Relaxed structures: BeHg3S4

In BeHg3S4, every Be atom was replaced by Mg or Zn. Each began in the structure of BeHg3S4, and the atoms and the lattice relaxed within its symmetry.

BeHg3S4 (R3m), unstable to distortion according to a learned potential, relaxed in HSE06 (VASP):
{"group": "R3m", "cell": {"a": 3.985, "c": 40.059}, "sites": [["Be", "3a", 0, 0, 0.7487], ["Hg", "3a", 0, 0, 0.0045], ["Hg", "3a", 0, 0, 0.2485], ["Hg", "3a", 0, 0, 0.4922], ["S", "3a", 0, 0, 0.1863], ["S", "3a", 0, 0, 0.4297], ["S", "3a", 0, 0, 0.6977], ["S", "3a", 0, 0, 0.9423]]}

BeHg3S4 (R3m), unstable to distortion according to a learned potential, relaxed in PBEsol (VASP):
{"group": "R3m", "cell": {"a": 3.949, "c": 39.921}, "sites": [["Be", "3a", 0, 0, 0.2509], ["Hg", "3a", 0, 0, 0.5081], ["Hg", "3a", 0, 0, 0.7517], ["Hg", "3a", 0, 0, 0.9956], ["S", "3a", 0, 0, 0.0575], ["S", "3a", 0, 0, 0.302], ["S", "3a", 0, 0, 0.5705], ["S", "3a", 0, 0, 0.8137]]}

ZnHg3S4 (R3m), relaxed in HSE06 (VASP):
{"group": "R3m", "cell": {"a": 4.096, "c": 40.436}, "sites": [["Hg", "3a", 0, 0, 0.0025], ["Hg", "3a", 0, 0, 0.2495], ["Hg", "3a", 0, 0, 0.4962], ["S", "3a", 0, 0, 0.1866], ["S", "3a", 0, 0, 0.4331], ["S", "3a", 0, 0, 0.6924], ["S", "3a", 0, 0, 0.9396], ["Zn", "3a", 0, 0, 0.7502]]}

ZnHg3S4 (R3m), relaxed in PBEsol (VASP):
{"group": "R3m", "cell": {"a": 4.057, "c": 40.179}, "sites": [["Hg", "3a", 0, 0, 0.5043], ["Hg", "3a", 0, 0, 0.7507], ["Hg", "3a", 0, 0, 0.9975], ["S", "3a", 0, 0, 0.0601], ["S", "3a", 0, 0, 0.3072], ["S", "3a", 0, 0, 0.5673], ["S", "3a", 0, 0, 0.8134], ["Zn", "3a", 0, 0, 0.2497]]}
